Relaxed structures: Pb4SSe2Te

Sheets with different numbers of (100) layers were taken from layered Pb4SSe2Te, stacked as in the bulk. Indices refer to the conventional cell of the ordered crystal (Cm). Each sheet stands free in vacuum, and its atoms and in-plane lattice relaxed.

Pb4SSe2Te (Cm), relaxed in rev-vdW-DF2 (VASP):
{"group": "Cm", "cell": {"a": 12.104, "b": 4.3, "c": 9.089, "beta": 90.76}, "sites": [["Pb", "2a", 0.1255, 0.5, 0.1484], ["Pb", "2a", 0.1258, 0.5, 0.6304], ["Pb", "2a", 0.365, 0, 0.3889], ["Pb", "2a", 0.3684, 0, 0.8638], ["S", "2a", 0.142, 0, 0.3664], ["Se", "2a", 0.1335, 0, 0.8638], ["Se", "2a", 0.3612, 0.5, 0.6187], ["Te", "2a", 0.3786, 0.5, 0.1197]]}

A sheet of Pb4SSe2Te (Cm), 1 layer, relaxed in rev-vdW-DF2 (VASP):
8
Lattice="8.8413 0 0 0 4.4024 0 0 0 16.0692" pbc="T T F"
Se 7.667 0 6.499
Pb 5.541 2.201 6.519
S 3.217 0 6.676
Pb 1.25 2.201 6.656
Pb 7.605 0 9.325
Se 5.462 2.201 9.326
Pb 3.393 0 9.367
Te 1.039 2.201 9.677

A sheet of Pb4SSe2Te (Cm), 2 layers, relaxed in rev-vdW-DF2 (VASP):
16
Lattice="8.9643 0 0 0 4.3527 0 0 0 22.123" pbc="T T F"
Pb 5.689 2.176 6.516
Se 7.75 0 6.581
Pb 1.336 2.176 6.555
S 3.253 0 6.692
Se 5.509 2.176 9.334
Pb 3.442 0 9.394
Pb 7.7 0 9.434
Te 1.036 2.176 9.552
Pb 5.531 0 12.575
Se 7.712 2.176 12.585
Pb 1.21 0 12.651
S 3.238 2.176 12.725
Se 5.485 0 15.389
Pb 3.385 2.176 15.429
Pb 7.662 2.176 15.417
Te 1.004 0 15.694
